Relaxed structures: BaCu2GeS3Se

Biaxial strain was applied to BaCu2GeS3Se in the (100) plane. Positive strain is tensile. Indices refer to the conventional cell of the ordered crystal (P1). The atoms and the rest of the lattice relaxed, so that the only stress is the imposed one.

BaCu2GeS3Se (P1), relaxed in r2SCAN+D3(BJ):
8
Lattice="2.0345 -5.9019 -0.0151 3.3139 -2.2422 4.9062 -2.905 -2.1932 4.9141" pbc="T T T"
Se 1.718 -4.252 2.703
S -1.445 -4.979 4.367
Cu 2.426 -5.511 4.558
S 2.166 -7.644 5.47
Cu 0.31 -4.113 5.524
S 2.039 -4.412 6.873
Ge 2.702 -6.508 7.321
Ba 0.39 -4.385 9.691

BaCu2GeS3Se (P1), -2% biaxial strain in the (100) plane, relaxed in r2SCAN:
8
Lattice="2.0064 -5.8275 -0.025 3.2817 -2.2004 5.0367 -2.8574 -2.1542 5.0302" pbc="T T T"
Se 1.744 -4.234 2.751
S -1.415 -4.885 4.439
Cu 2.373 -5.416 4.699
S 2.137 -7.534 5.651
Cu 0.29 -4.067 5.682
S 2.036 -4.325 7.019
Ge 2.703 -6.408 7.502
Ba 0.396 -4.288 9.902

BaCu2GeS3Se (P1), -2% biaxial strain in the (100) plane, relaxed in PBEsol:
8
Lattice="1.9346 -5.7751 0.0018 3.2366 -2.1786 4.9839 -2.816 -2.1786 4.956" pbc="T T T"
Se 1.725 -4.223 2.734
S -1.422 -4.91 4.43
Cu 2.342 -5.356 4.703
S 2.053 -7.486 5.555
Cu 0.289 -4.01 5.563
S 1.978 -4.29 6.946
Ge 2.632 -6.39 7.43
Ba 0.381 -4.314 9.779

BaCu2GeS3Se (P1), -2% biaxial strain in the (100) plane, relaxed in r2SCAN+D3(BJ):
8
Lattice="1.9975 -5.7825 -0.0379 3.2458 -2.1794 5.0042 -2.8502 -2.1282 5.0157" pbc="T T T"
Se 1.721 -4.049 2.737
Cu 2.372 -5.555 4.391
S -1.399 -4.872 4.391
S 2.123 -7.421 5.615
Cu 0.311 -4.152 5.658
S 1.943 -4.184 7.138
Ge 2.644 -6.263 7.455
Ba 2.372 -10.066 9.95

BaCu2GeS3Se (P1), -1% biaxial strain in the (100) plane, relaxed in r2SCAN:
8
Lattice="2.0269 -5.887 -0.0232 3.3042 -2.2285 4.9891 -2.8976 -2.1819 4.9964" pbc="T T T"
Se 1.728 -4.263 2.742
S -1.443 -4.946 4.418
Cu 2.394 -5.47 4.661
S 2.165 -7.618 5.582
Cu 0.292 -4.109 5.618
S 2.033 -4.395 6.961
Ge 2.704 -6.485 7.439
Ba 0.392 -4.347 9.841

BaCu2GeS3Se (P1), -1% biaxial strain in the (100) plane, relaxed in PBEsol:
8
Lattice="1.9543 -5.834 0.0064 3.2596 -2.2079 4.931 -2.8548 -2.208 4.9151" pbc="T T T"
Se 1.7 -4.257 2.73
S -1.441 -4.981 4.412
Cu 2.385 -5.399 4.672
S 2.072 -7.568 5.471
Cu 0.306 -4.027 5.472
S 1.967 -4.371 6.885
Ge 2.624 -6.476 7.361
Ba 0.372 -4.385 9.707

BaCu2GeS3Se (P1), -1% biaxial strain in the (100) plane, relaxed in r2SCAN+D3(BJ):
8
Lattice="2.0178 -5.8414 -0.0136 3.296 -2.217 4.9575 -2.8624 -2.1652 4.9486" pbc="T T T"
Se 1.74 -4.218 2.713
S -1.419 -4.916 4.385
Cu 2.389 -5.446 4.612
S 2.161 -7.566 5.543
Cu 0.305 -4.095 5.595
S 2.049 -4.344 6.928
Ge 2.714 -6.432 7.386
Ba 0.414 -4.323 9.759

BaCu2GeS3Se (P1), +1% biaxial strain in the (100) plane, relaxed in r2SCAN:
8
Lattice="2.0679 -6.0059 -0.0254 3.3496 -2.2801 4.893 -2.9776 -2.2324 4.9286" pbc="T T T"
Se 1.703 -4.345 2.711
S -1.488 -5.059 4.379
Cu 2.455 -5.562 4.594
S 2.197 -7.778 5.447
Cu 0.296 -4.154 5.5
S 2.037 -4.537 6.838
Ge 2.71 -6.64 7.312
Ba 0.361 -4.461 9.692

BaCu2GeS3Se (P1), +1% biaxial strain in the (100) plane, relaxed in PBEsol:
8
Lattice="1.9938 -5.9519 0.0008 3.3057 -2.2545 4.83 -2.9323 -2.2545 4.8388" pbc="T T T"
Se 1.668 -4.313 2.698
S -1.487 -5.089 4.369
Cu 2.444 -5.504 4.579
S 2.112 -7.722 5.324
Cu 0.322 -4.083 5.331
S 1.965 -4.498 6.763
Ge 2.625 -6.619 7.221
Ba 0.35 -4.491 9.559

BaCu2GeS3Se (P1), +1% biaxial strain in the (100) plane, relaxed in r2SCAN+D3(BJ):
8
Lattice="2.0586 -5.9595 -0.0175 3.3389 -2.2673 4.8585 -2.9439 -2.2144 4.8798" pbc="T T T"
Se 1.71 -4.293 2.686
S -1.466 -5.03 4.347
Cu 2.457 -5.549 4.531
S 2.189 -7.721 5.401
Cu 0.311 -4.135 5.466
S 2.047 -4.481 6.805
Ge 2.712 -6.583 7.256
Ba 0.38 -4.436 9.614

BaCu2GeS3Se (P1), +2% biaxial strain in the (100) plane, relaxed in r2SCAN:
8
Lattice="2.0884 -6.0654 -0.0268 3.3733 -2.3054 4.8471 -3.0167 -2.2572 4.8961" pbc="T T T"
Se 1.691 -4.385 2.695
S -1.509 -5.113 4.36
Cu 2.487 -5.609 4.558
S 2.214 -7.858 5.384
Cu 0.297 -4.179 5.447
S 2.04 -4.606 6.779
Ge 2.715 -6.715 7.25
Ba 0.348 -4.517 9.62

BaCu2GeS3Se (P1), +2% biaxial strain in the (100) plane, relaxed in PBEsol:
8
Lattice="2.0136 -6.0108 0.0007 3.335 -2.2778 4.7826 -2.9647 -2.2779 4.796" pbc="T T T"
Se 1.648 -4.332 2.696
S -1.506 -5.145 4.346
Cu 2.49 -5.565 4.527
Cu 0.353 -4.11 5.236
S 2.138 -7.799 5.252
S 1.963 -4.563 6.708
Ge 2.628 -6.687 7.152
Ba 0.353 -4.546 9.497

BaCu2GeS3Se (P1), +2% biaxial strain in the (100) plane, relaxed in r2SCAN+D3(BJ):
8
Lattice="2.079 -6.0184 -0.0186 3.3621 -2.2926 4.8124 -2.983 -2.2392 4.8471" pbc="T T T"
Se 1.695 -4.333 2.674
S -1.489 -5.085 4.329
Cu 2.492 -5.594 4.499
S 2.206 -7.801 5.336
Cu 0.314 -4.157 5.407
S 2.048 -4.551 6.745
Ge 2.715 -6.66 7.194
Ba 0.367 -4.491 9.544

BaCu2GeS3Se (P1), +2% biaxial strain in the (100) plane, other dimensions held, relaxed in r2SCAN:
8
Lattice="2.0883 -6.0654 -0.0246 3.3937 -2.2999 4.9398 -2.9961 -2.2517 4.9616" pbc="T T T"
Se 1.713 -4.401 2.741
S -1.491 -5.093 4.407
Cu 2.479 -5.58 4.657
S 2.249 -7.856 5.503
Cu 0.314 -4.182 5.528
S 2.06 -4.612 6.872
Ge 2.756 -6.711 7.375
Ba 0.397 -4.495 9.773

BaCu2GeS3Se (P1), +2% biaxial strain in the (100) plane, other dimensions held, relaxed in PBEsol:
8
Lattice="2.0136 -6.0108 0.0004 3.3452 -2.2741 4.8786 -2.9545 -2.2742 4.8788" pbc="T T T"
Se 1.667 -4.362 2.747
S -1.5 -5.124 4.4
Cu 2.483 -5.539 4.636
Cu 0.344 -4.112 5.346
S 2.162 -7.797 5.382
S 1.971 -4.571 6.807
Ge 2.657 -6.685 7.289
Ba 0.379 -4.523 9.659

BaCu2GeS3Se (P1), +2% biaxial strain in the (100) plane, other dimensions held, relaxed in r2SCAN+D3(BJ):
8
Lattice="2.079 -6.0185 -0.0152 3.3849 -2.2874 4.908 -2.9601 -2.234 4.9128" pbc="T T T"
Se 1.719 -4.346 2.722
S -1.469 -5.066 4.376
Cu 2.49 -5.571 4.598
S 2.244 -7.797 5.459
Cu 0.33 -4.164 5.492
S 2.069 -4.555 6.841
Ge 2.759 -6.654 7.322
Ba 0.42 -4.47 9.699
